Relaxed structures: RuCoSi2Sb2

Films of RuCoSi2Sb2 with (11-20) faces were cut to different thicknesses. Each has the bulk's composition, and bare surfaces. Indices refer to the conventional cell of the ordered crystal (R3m). On the cubic axes of the simpler crystal in which Co and Ru aren't told apart, (11-20) is of the type {110}. The in-plane lattice was held at the bulk's, and all atoms relaxed.

The (11-20) surface of RuCoSi2Sb2 (R3m), 4.2 Å film, relaxed in PBEsol (VASP):
12
Lattice="7.264 -0.0002 0 -2.3826 6.8005 0 0 0 15.08" pbc="T T F"
Sb 1.017 4.247 5.848
Sb 5.953 1.071 5.92
Ru 3.412 0.192 6.955
Si -0.935 5.618 6.975
Co 6.026 3.421 7.174
Si 3.994 2.451 7.302
Si 2.803 5.852 7.778
Co 7.217 0.02 7.906
Si 0.257 2.218 8.105
Ru 2.221 3.592 8.125
Sb 2.209 0.847 9.232
Sb 4.762 4.472 9.16

The (11-20) surface of RuCoSi2Sb2 (R3m), 6.2 Å film, relaxed in PBEsol (VASP):
18
Lattice="7.264 -0.0002 0 -2.3826 6.8005 0 0 0 17.16" pbc="T T F"
Sb 1.136 4.382 5.877
Sb 6.321 0.669 6.247
Si 4.193 2.278 6.324
Co -1.134 3.353 6.841
Ru 3.617 0.094 7.067
Si -0.783 5.605 7.297
Sb 2.166 1.632 8.58
Si -0.425 2.191 8.58
Sb 4.43 4.029 8.58
Ru 0.932 4.374 8.58
Si 2.763 6.125 8.58
Co -2.337 6.692 8.58
Si -0.783 5.605 9.863
Ru 3.617 0.094 10.093
Co -1.134 3.353 10.319
Si 4.193 2.278 10.836
Sb 6.321 0.669 10.913
Sb 1.136 4.382 11.283

The (11-20) surface of RuCoSi2Sb2 (R3m), 8.3 Å film, relaxed in PBEsol (VASP):
24
Lattice="7.264 -0.0002 0 -2.3826 6.8005 0 0 0 19.24" pbc="T T F"
Sb 0.904 4.381 5.609
Sb 6.275 0.888 6.276
Si 3.824 2.481 6.613
Ru 3.592 0.088 6.797
Co -1.081 3.374 6.862
Si -0.943 5.74 7.042
Ru 2.037 3.744 7.935
Si 2.791 5.979 8.093
Si -0.056 2.424 8.598
Co 4.914 6.568 8.63
Sb 4.673 4.048 8.707
Sb 2.358 1.088 8.843
Sb 1.167 4.488 10.397
Sb 5.864 0.648 10.533
Co 6.106 3.168 10.61
Si -1.247 5.824 10.642
Si 3.982 2.578 11.147
Ru 3.229 0.343 11.305
Si 0.248 2.34 12.198
Ru 2.401 3.488 12.443
Co -2.272 6.774 12.378
Si 2.633 5.882 12.627
Sb 5.084 4.288 12.964
Sb 2.095 0.981 13.631
